Computed properties of La3YAs4 (Cmmm)

This crystal was modelled from La3YSb4 (Cmmm) by replacing Sb by As.

How was it computed?
The geometry is from r2SCAN (our DFT code, 500 eV cutoff) under symmetry constraints. Values from the hybrid HSE06 (our DFT code) and PBEsol (our DFT code) follow a separate relaxation.

Computing times, on virtual CPUs of a shared AMD EPYC server
Method | k-points | One run
r2SCAN (our DFT code) | 5×5×9 | 63 s on 1 CPU
PBEsol (our DFT code) | 5×5×9 | 39 s on 1 CPU
r2SCAN+rVV10 (VASP) | 5×5×9 | not given
HSE06 (our DFT code) | 5×5×9 | 40 s on 8 CPUs
One run is the wall time to compute the 8-atom cell from scratch, at fixed geometry with those k-points, plus any analysis of its bands, orbitals and charges, which differs between methods.

HSE06 tends to make a metal's bands too wide and its moments too large, so a GGA is often nearer to measurement. The density of states is a broadened average over interpolated bands, and can be 20% or more from the value at the Fermi level itself.

Where are the atoms?
data_La3YAs4
_symmetry_space_group_name_H-M 'Cmmm'
_symmetry_Int_Tables_number 65
_cell_length_a 8.641
_cell_length_b 12.217
_cell_length_c 4.323
_cell_angle_alpha 90
_cell_angle_beta 90
_cell_angle_gamma 90
loop_
_atom_site_label
_atom_site_fract_x
_atom_site_fract_y
_atom_site_fract_z
Y1 0 0.5 0
As1 0.2586 0 0.5
As2 0 0.2545 0
La1 0 0 0
La2 0.25 0.25 0.5

What does the calculation predict?
Property | Method and value
Formation energy (eV/atom) | r2SCAN gives −1.828, HSE06 gives −1.799, PBEsol gives −1.535
Volume per atom (Å³) | r2SCAN gives 28.52, HSE06 gives 28.29, PBEsol gives 27.31
Bulk modulus (GPa) | HSE06 gives 72, PBEsol gives 73
Density of states at E_F (states/eV per atom) | r2SCAN gives 0.04, HSE06 gives 0.04, PBEsol gives 0.11
Shear modulus (GPa) | HSE06 gives 47, PBEsol gives 44
Debye temperature from elasticity (K) | HSE06 gives 306, PBEsol gives 295

It has no band gap in r2SCAN, and the states at the Fermi level are mainly As p and La d. It has none in HSE06 either. VdW-DF2 in the program VASP disagrees on the volume per atom, giving 30.64 Å³.

What is known of its stability?
At 0 K, r2SCAN finds no imaginary vibration at the zone centre.